Orthorhombic Hf2ZrVZn2Ga2 from first principles

Hf2ZrVZn2Ga2 was modelled from HfTiZnGa (I-4m2) by replacing Ti by Zr, then replacing 50% of the Zr by V in an ordered pattern.

How was it computed?
The geometry is from r2SCAN (500 eV cutoff) under symmetry constraints. Values from the hybrid HSE06 and PBEsol follow a separate relaxation.

Computing times, on virtual CPUs of a shared AMD EPYC server
Method | k-points | One run
r2SCAN | 11×11×9 | 3.7 min on 1 CPU
PBEsol | 11×11×9 | 2.4 min on 1 CPU
r2SCAN+SOC | 11×11×9 | 2.3 min on 6 CPUs
HISS | 9×9×7 | 1.7 min on 12 CPUs
HSE06 | 9×9×7 | 99 s on 12 CPUs
PBEsol+DMFT (w2dynamics) | 8×8×6 | not given
One run is the wall time to compute the 8-atom cell from scratch, at fixed geometry with those k-points, plus any analysis of its bands, orbitals and charges, which differs between methods. DMFT's k-points and times are for primitive cells, which can have fewer atoms, and one run covers its bands and all the iterations of its loop.

HSE06 tends to make a metal's bands too wide and its moments too large, so a GGA is often nearer to measurement. The density of states is a broadened average over interpolated bands, and can be 20% or more from the value at the Fermi level itself.

Where are the atoms?
The crystal is orthorhombic (C222). Its primitive cell in POSCAR format:
Hf2ZrVZn2Ga2
1.0
-2.0598 2.0598 -3.9278
2.0598 -2.0598 -3.9278
-4.1844 -4.1844 0
V Zr Zn Ga Hf
1 1 2 2 2
Direct
0.5 0.5 0
0 0 0.5
0.5 0 0.767
0 0.5 0.233
0 0.5 0.7667
0.5 0 0.2333
0 0 0
0.5 0.5 0.5

What does the calculation predict?
Property | Method and value
Formation energy (eV/atom) | r2SCAN gives −0.289, HSE06 gives −0.278, PBEsol gives −0.278
Volume per atom (Å³) | r2SCAN gives 16.93, HSE06 gives 17.15, PBEsol gives 16.54
Bulk modulus (GPa) | PBEsol gives 128
Density of states within 0.4 eV of E_F (states/eV per atom) | r2SCAN gives 0.62, HSE06 gives 0.46, PBEsol gives 0.69
Shear modulus (GPa) | PBEsol gives 59
Debye temperature from elasticity (K) | PBEsol gives 322

It has no band gap in r2SCAN, and the states at the Fermi level are mainly V d and Hf d. It has none in HISS or HSE06 either. Dynamical mean-field theory (PBEsol+DMFT in w2dynamics; U = 4.9 eV and J = 0.64 eV on V d) describes the paramagnet at 600 K. Such results depend on U and J. The paramagnet is a Fermi liquid. It has a mass enhancement of 1.4 and unscreened d moments of up to 0.9 μB.

What is known of its stability?
At 0 K, r2SCAN finds no imaginary vibration at the zone centre. Its r2SCAN energy of mixing from HfZrZnGa and HfVZnGa in the I-4m2 structure is +27 meV/atom.